Relaxed structures: ScBiO3

Films of ScBiO3 were cut with (001), (010) or (100) faces. Each has the bulk's composition, and bare surfaces. Indices refer to the conventional cell of the ordered crystal (P21/c). The in-plane lattice was held at the bulk's, and all atoms relaxed.

The (010) surface of ScBiO3 (P21/c), 11.1 Å film, relaxed in HSE06:
40
Lattice="7.6824 -0.0338 0 -1.0421 6.5777 0 0 0 23.2571" pbc="T T F"
O 3.7 4.846 6.719
O 6.091 3.472 6.752
O 0.466 0.761 6.872
Sc 4.13 3.033 7.459
Bi 5.949 5.61 7.475
Bi 1.977 5.69 7.51
Sc 0.117 2.61 7.572
O 4.164 1.019 7.881
O 2.076 3.194 8.214
O -0.185 4.671 8.595
O 7.021 1.863 9.307
O 4.639 3.37 9.382
O 2.435 5.714 9.598
Bi 4.727 0.963 9.948
Sc 2.673 3.777 10.229
Sc 6.596 3.759 10.215
Bi 0.972 0.929 10.451
O 6.179 5.699 10.768
O 0.786 3.275 11.095
O 3.187 1.909 11.157
O 3.453 4.635 12.1
O 5.855 3.269 12.162
O 0.461 0.845 12.489
Bi 5.668 5.615 12.806
Sc 0.045 2.785 13.042
Sc 3.967 2.767 13.028
Bi 1.913 5.581 13.309
O 4.205 0.83 13.659
O 2.002 3.174 13.875
O -0.381 4.681 13.95
O 6.825 1.873 14.662
O 4.564 3.35 15.043
O 2.476 5.524 15.376
Bi 4.663 0.854 15.747
Sc 6.523 3.934 15.685
Bi 0.692 0.934 15.783
Sc 2.51 3.511 15.798
O 6.174 5.782 16.385
O 2.94 1.698 16.538
O 0.549 3.072 16.506

The (010) surface of ScBiO3 (P21/c), 11.1 Å film, relaxed in PBEsol:
40
Lattice="7.6119 0 0 -1.004 6.4837 0 0 0 23.2571" pbc="T T F"
O 3.68 4.81 6.692
O 6.062 3.486 6.771
O 0.517 0.772 6.87
Sc 4.118 3.017 7.475
Bi 5.859 5.619 7.494
Bi 1.926 5.654 7.512
Sc 0.142 2.609 7.585
O 4.185 1.01 7.86
O 2.077 3.174 8.229
O -0.16 4.666 8.642
O 6.956 1.884 9.284
O 4.602 3.375 9.394
O 2.353 5.694 9.647
Bi 4.738 0.95 9.969
Sc 2.654 3.752 10.239
Sc 6.534 3.763 10.23
Bi 1.015 0.873 10.417
O 6.037 5.709 10.744
O 0.786 3.252 11.1
O 3.158 1.888 11.183
O 3.45 4.596 12.074
O 5.822 3.232 12.157
O 0.571 0.775 12.513
Bi 5.592 5.611 12.84
Sc 0.074 2.721 13.027
Sc 3.954 2.732 13.018
Bi 1.87 5.534 13.289
O 4.255 0.79 13.61
O 2.006 3.108 13.863
O -0.349 4.6 13.973
O 6.768 1.818 14.615
O 4.531 3.31 15.028
O 2.422 5.473 15.397
Bi 4.682 0.829 15.745
Sc 6.466 3.875 15.672
Bi 0.749 0.864 15.763
Sc 2.489 3.466 15.782
O 6.091 5.712 16.387
O 0.546 2.997 16.486
O 2.927 1.674 16.565

The (010) surface of ScBiO3 (P21/c), 11.1 Å film, relaxed in r2SCAN:
40
Lattice="7.6743 -0.0255 0 -1.034 6.5584 0 0 0 23.2571" pbc="T T F"
O 3.694 4.84 6.713
O 6.089 3.483 6.759
O 0.482 0.769 6.866
Sc 4.133 3.027 7.463
Bi 5.92 5.627 7.488
Bi 1.957 5.701 7.501
Sc 0.126 2.618 7.573
O 4.191 1.011 7.875
O 2.078 3.177 8.224
O -0.175 4.687 8.613
O 7.012 1.868 9.299
O 4.635 3.375 9.388
O 2.404 5.716 9.612
Bi 4.743 0.949 9.969
Sc 2.667 3.771 10.23
Sc 6.586 3.763 10.223
Bi 0.991 0.897 10.428
O 6.134 5.709 10.762
O 0.787 3.285 11.099
O 3.177 1.897 11.171
O 3.463 4.636 12.086
O 5.853 3.247 12.158
O 0.506 0.823 12.495
Bi 5.649 5.636 12.83
Sc 0.054 2.77 13.034
Sc 3.973 2.762 13.027
Bi 1.897 5.584 13.288
O 4.237 0.817 13.645
O 2.006 3.158 13.869
O -0.372 4.665 13.958
O 6.816 1.846 14.644
O 4.562 3.356 15.033
O 2.449 5.522 15.382
Sc 6.514 3.915 15.685
Bi 4.683 0.832 15.756
Bi 0.72 0.906 15.769
Sc 2.507 3.506 15.794
O 6.159 5.764 16.391
O 2.946 1.693 16.544
O 0.551 3.05 16.498

The (100) surface of ScBiO3 (P21/c), 13.0 Å film, relaxed in HSE06:
40
Lattice="5.5765 0 0 0 7.6824 0 0 0 24.3527" pbc="T T F"
O 0.608 0.322 6.424
O 2.18 4.163 6.424
Bi 4.404 1.202 6.706
Bi 3.961 5.044 6.706
O 5.121 3.245 7.497
O 3.244 7.086 7.497
Sc 1.393 0.105 8.227
Sc 1.395 3.946 8.227
O 2.297 2.105 8.808
O 0.491 5.946 8.808
O 5.008 0.92 8.879
O 3.356 4.761 8.879
Sc 4.252 2.878 9.414
Sc 4.113 6.719 9.414
O 0.507 3.565 10.188
O 2.281 7.406 10.188
Bi 1.632 1.895 11.091
Bi 1.157 5.737 11.091
O 3.651 2.46 11.283
O 4.714 6.301 11.283
O 1.926 3.196 13.07
O 0.862 7.037 13.07
Bi 3.945 3.76 13.261
Bi 4.42 7.601 13.261
O 5.07 2.091 14.165
O 3.295 5.932 14.165
Sc 1.325 2.778 14.939
Sc 1.464 6.619 14.939
O 2.22 0.894 15.474
O 3.279 3.551 15.545
O 0.568 4.736 15.474
O 5.085 7.392 15.545
Sc 4.181 1.71 16.126
Sc 4.183 5.551 16.126
O 0.456 2.411 16.856
O 2.332 6.252 16.856
Bi 1.615 0.612 17.646
Bi 1.173 4.453 17.646
O 3.397 1.493 17.928
O 4.968 5.334 17.928

The (100) surface of ScBiO3 (P21/c), 13.0 Å film, relaxed in PBEsol:
40
Lattice="5.5548 0 0 0 7.6119 0 0 0 24.3527" pbc="T T F"
O 0.601 0.284 6.454
O 2.176 4.09 6.454
Bi 4.363 1.185 6.743
Bi 3.969 4.991 6.743
O 5.111 3.193 7.547
O 3.221 6.999 7.547
Sc 1.373 0.093 8.268
Sc 1.404 3.899 8.268
O 2.294 2.061 8.831
O 0.483 5.867 8.831
O 5.002 0.886 8.95
O 3.33 4.692 8.95
Sc 4.227 2.821 9.466
Sc 4.105 6.627 9.466
O 0.487 3.518 10.224
O 2.29 7.324 10.224
Bi 1.599 1.822 11.15
Bi 1.178 5.628 11.15
O 3.676 2.328 11.346
O 4.656 6.134 11.346
O 1.878 3.276 13.007
O 0.899 7.082 13.007
Bi 3.955 3.782 13.203
Bi 4.377 7.588 13.203
O 5.068 2.086 14.128
O 3.265 5.892 14.128
Sc 1.328 2.783 14.887
Sc 1.449 6.589 14.887
O 2.225 0.912 15.403
O 0.553 4.718 15.403
O 3.261 3.543 15.522
O 5.071 7.349 15.522
Sc 4.151 1.705 16.085
Sc 4.182 5.511 16.085
O 0.444 2.41 16.806
O 2.334 6.216 16.806
Bi 1.585 0.613 17.61
Bi 1.192 4.419 17.61
O 3.379 1.514 17.899
O 4.954 5.32 17.899

The (100) surface of ScBiO3 (P21/c), 13.0 Å film, relaxed in r2SCAN:
40
Lattice="5.5682 0 0 0 7.6743 0 0 0 24.3527" pbc="T T F"
O 0.613 0.314 6.427
O 2.171 4.151 6.427
Bi 4.387 1.2 6.702
Bi 3.965 5.037 6.702
O 5.112 3.23 7.507
O 3.24 7.067 7.507
Sc 1.39 0.106 8.241
Sc 1.394 3.943 8.241
O 2.289 2.092 8.812
O 0.495 5.929 8.812
O 5.004 0.908 8.901
O 3.348 4.745 8.901
Sc 4.237 2.857 9.429
Sc 4.116 6.695 9.429
O 0.494 3.557 10.209
O 2.29 7.394 10.209
Bi 1.606 1.87 11.128
Bi 1.179 5.707 11.128
O 3.658 2.404 11.309
O 4.694 6.241 11.309
O 1.91 3.246 13.044
O 0.874 7.083 13.044
Bi 3.963 3.78 13.225
Bi 4.39 7.617 13.225
O 5.074 2.093 14.144
O 3.278 5.93 14.144
Sc 1.332 2.792 14.923
Sc 1.452 6.63 14.923
O 2.22 0.905 15.451
O 3.279 3.558 15.541
O 0.564 4.742 15.451
O 5.073 7.395 15.541
Sc 4.174 1.707 16.112
Sc 4.178 5.544 16.112
O 0.456 2.42 16.846
O 2.328 6.257 16.846
Bi 1.603 0.613 17.651
Bi 1.181 4.45 17.651
O 3.398 1.499 17.925
O 4.955 5.336 17.925
